Relaxed structures: ZrMo2

One point defect at a time was put into strained ZrMo2: Zr vacancy; Mo vacancy. The perfect cell has 24 atoms. Its lattice was held, and the atoms relaxed.

A neutral Zr vacancy in ZrMo2 (I41/amd), under -0.8% of biaxial strain in the (001) plane, 24-atom cell, relaxed in r2SCAN:
{"group": "I-42m", "cell": {"a": 7.47, "c": 15.496}, "sites": [["Mo", "8i", 0.1244, 0.1244, 0.3119], ["Mo", "8i", 0.1255, 0.1255, 0.8139], ["Mo", "16j", 0.1236, 0.3726, 0.4378], ["Zr", "2a", 0, 0, 0], ["Zr", "4d", 0, 0.5, 0.25], ["Zr", "8i", 0.2479, 0.2479, 0.6245]]}

A neutral Mo vacancy in ZrMo2 (I41/amd), under -0.8% of biaxial strain in the (001) plane, 24-atom cell, relaxed in PBEsol:
{"group": "C2/m", "cell": {"a": 10.564, "b": 10.564, "c": 9.264, "beta": 124.76}, "sites": [["Mo", "2a", 0, 0, 0], ["Mo", "4f", 0.25, 0.25, 0.5], ["Mo", "4h", 0, 0.2507, 0.5], ["Mo", "4i", 0.2396, 0.5, 0.0007], ["Mo", "8j", 0.2413, 0.3782, 0.242], ["Mo", "8j", 0.2499, 0.1257, 0.2466], ["Zr", "4i", 0.0594, 0, 0.3739], ["Zr", "4i", 0.0647, 0.5, 0.382], ["Zr", "8j", 0.0636, 0.2447, 0.8725]]}

A neutral Mo vacancy in ZrMo2 (I41/amd), under -0.8% of biaxial strain in the (001) plane, 24-atom cell, relaxed in r2SCAN:
{"group": "C2/m", "cell": {"a": 10.564, "b": 10.564, "c": 9.377, "beta": 124.28}, "sites": [["Mo", "2a", 0, 0, 0], ["Mo", "4f", 0.25, 0.25, 0.5], ["Mo", "4h", 0, 0.2509, 0.5], ["Mo", "4i", 0.2403, 0.5, 0.0025], ["Mo", "8j", 0.2421, 0.3781, 0.2427], ["Mo", "8j", 0.2499, 0.1255, 0.2467], ["Zr", "4i", 0.0592, 0, 0.3735], ["Zr", "4i", 0.0649, 0.5, 0.3828], ["Zr", "8j", 0.0637, 0.2448, 0.8726]]}
